Relaxed structures: Hf2SnS6

One point defect at a time was put into Hf2SnS6: S vacancy (site 1 of 3); Sn-on-S antisite (site 3 of 3). The perfect cell has 36 atoms. Its lattice was held, and the atoms relaxed.

A neutral S vacancy (site 1 of 3) in Hf2SnS6 (P-3m1), 36-atom cell, spin-polarized, relaxed in r2SCAN+D3(BJ) (VASP):
{"group": "P3m1", "cell": {"a": 7.268, "c": 17.672}, "sites": [["Hf", "1b", "1/3", "2/3", 0.3321], ["Hf", "1b", "1/3", "2/3", 0.6654], ["Hf", "3d", 0.3332, 0.1666, 0.6655], ["Hf", "3d", 0.3434, 0.1717, 0.3359], ["S", "1a", 0, 0, 0.5845], ["S", "1a", 0, 0, 0.9174], ["S", "1c", "2/3", "1/3", 0.0838], ["S", "1c", "2/3", "1/3", 0.4182], ["S", "1c", "2/3", "1/3", 0.7462], ["S", "3d", 0.0009, 0.5005, 0.9178], ["S", "3d", 0.1651, 0.3302, 0.4126], ["S", "3d", 0.1659, 0.3318, 0.0845], ["S", "3d", 0.1668, 0.3335, 0.7461], ["S", "3d", 0.5, 0, 0.5844], ["S", "3d", 0.5018, 0.0035, 0.2526], ["Sn", "1b", "1/3", "2/3", 0.0015], ["Sn", "3d", 0.3333, 0.1666, 0.0006]]}

A neutral S vacancy (site 1 of 3) in Hf2SnS6 (P-3m1), 36-atom cell, spin-polarized, relaxed in PBE+D3(BJ) (GPAW):
{"group": "P3m1", "cell": {"a": 7.251, "c": 17.336}, "sites": [["Hf", "1b", "1/3", "2/3", 0.3324], ["Hf", "1b", "1/3", "2/3", 0.6655], ["Hf", "3d", 0.3332, 0.1666, 0.6656], ["Hf", "3d", 0.3428, 0.1714, 0.3352], ["S", "1a", 0, 0, 0.5817], ["S", "1a", 0, 0, 0.9145], ["S", "1c", "2/3", "1/3", 0.0863], ["S", "1c", "2/3", "1/3", 0.4202], ["S", "1c", "2/3", "1/3", 0.7494], ["S", "3d", 0.0014, 0.5007, 0.9151], ["S", "3d", 0.165, 0.3299, 0.4153], ["S", "3d", 0.1653, 0.3307, 0.0873], ["S", "3d", 0.1668, 0.3336, 0.7491], ["S", "3d", 0.5, 0.0001, 0.5817], ["S", "3d", 0.5016, 0.0032, 0.2493], ["Sn", "1b", "1/3", "2/3", 0.002], ["Sn", "3d", 0.3333, 0.1666, 0.0004]]}

A neutral Sn-on-S antisite (site 3 of 3) in Hf2SnS6 (P-3m1), 36-atom cell, spin-polarized, relaxed in PBE+D3(BJ) (GPAW) (doubtful):
{"group": "P3m1", "cell": {"a": 7.251, "c": 17.336}, "sites": [["Hf", "1b", "1/3", "2/3", 0.3421], ["Hf", "1b", "1/3", "2/3", 0.6631], ["Hf", "3d", 0.3358, 0.1679, 0.3313], ["Hf", "3d", 0.345, 0.1725, 0.6705], ["S", "1a", 0, 0, 0.2492], ["S", "1a", 0, 0, 0.9151], ["S", "1c", "2/3", "1/3", 0.0872], ["S", "1c", "2/3", "1/3", 0.4165], ["S", "1c", "2/3", "1/3", 0.7555], ["S", "3d", 0.0003, 0.5001, 0.9151], ["S", "3d", 0.0096, 0.5048, 0.252], ["S", "3d", 0.1605, 0.3211, 0.4206], ["S", "3d", 0.1668, 0.3335, 0.0871], ["S", "3d", 0.167, 0.3339, 0.7485], ["S", "3d", 0.5014, 0.0027, 0.5813], ["Sn", "1a", 0, 0, 0.547], ["Sn", "1b", "1/3", "2/3", 0.0013], ["Sn", "3d", 0.3332, 0.1666, 0.0011]]}
